Orthorhombic CdHgSb2S4Cl2 from first principles

This crystal was derived from CdSbS2Cl (Pnma) by replacing 50% of the Cd by Hg in an ordered pattern.

How was it computed?
PBE: plane-wave DFT (VASP), gave the structure
PBE0@PBE: hybrid DFT (GPAW), at the PBE geometry
PET-OMat-S+D3(BJ): machine-learned potential, relaxed for itself

Computing times, on virtual CPUs of a shared server
Method | k-points | One run
PBE (VASP) | 3×6×2 | not given
LAK (VASP) | 3×6×2 | not given
PBE0@PBE (GPAW) | 1×3×1 | 96 s on 4 CPUs
PET-OMat-S+D3(BJ) | n/a | under 1 s on 1 CPU
One run is the wall time to compute the 20-atom cell from scratch, at fixed geometry with those k-points, plus any analysis of its bands, orbitals and charges, which differs between methods.

The PBE0@PBE k-mesh misses a band edge, which was reached by a step of 0.31 eV along the PBE bands. Spin-orbit coupling is left out of the properties listed below, though the crystal holds Hg. The formation energy's elemental references include the S8 molecule. In PBE, the conduction edge lies off the points of symmetry and was only roughly located, which at times puts the electron mass 10% or more off.

Where are the atoms?
data_CdHgSb2S4Cl2
_symmetry_space_group_name_H-M 'Pmn21'
_symmetry_Int_Tables_number 31
_cell_length_a 4.01
_cell_length_b 9.266
_cell_length_c 13.394
_cell_angle_alpha 90
_cell_angle_beta 90
_cell_angle_gamma 90
loop_
_atom_site_label
_atom_site_fract_x
_atom_site_fract_y
_atom_site_fract_z
S1 0 0.5384 0.8361
S2 0 0.6975 0.1085
S3 0 0.1658 0.4125
S4 0 0.0089 0.6715
Cl1 0 0.3334 0.0957
Cl2 0 0.7921 0.3816
Hg1 0 0.754 0.7249
Cd1 0 0.2656 0.7624
Sb1 0 0.9479 0.0359
Sb2 0 0.4188 0.4707

What does the calculation predict?
Property | PBE | PBE0@PBE | PET-OMat-S+D3(BJ)
Band gap (eV) | 1.42 | 2.96 | n/a
Formation energy (eV/atom) | −0.462 | n/a | −0.632
Volume per atom (Å³) | 24.89 | n/a | 23.25
Harmonic-mean electron mass (m_e) | 0.403 | n/a | n/a

In PBE the gap is indirect.

What is known of its stability?
At 0 K, PET-OMat-S+D3(BJ) finds a vibration that is very soft or unstable.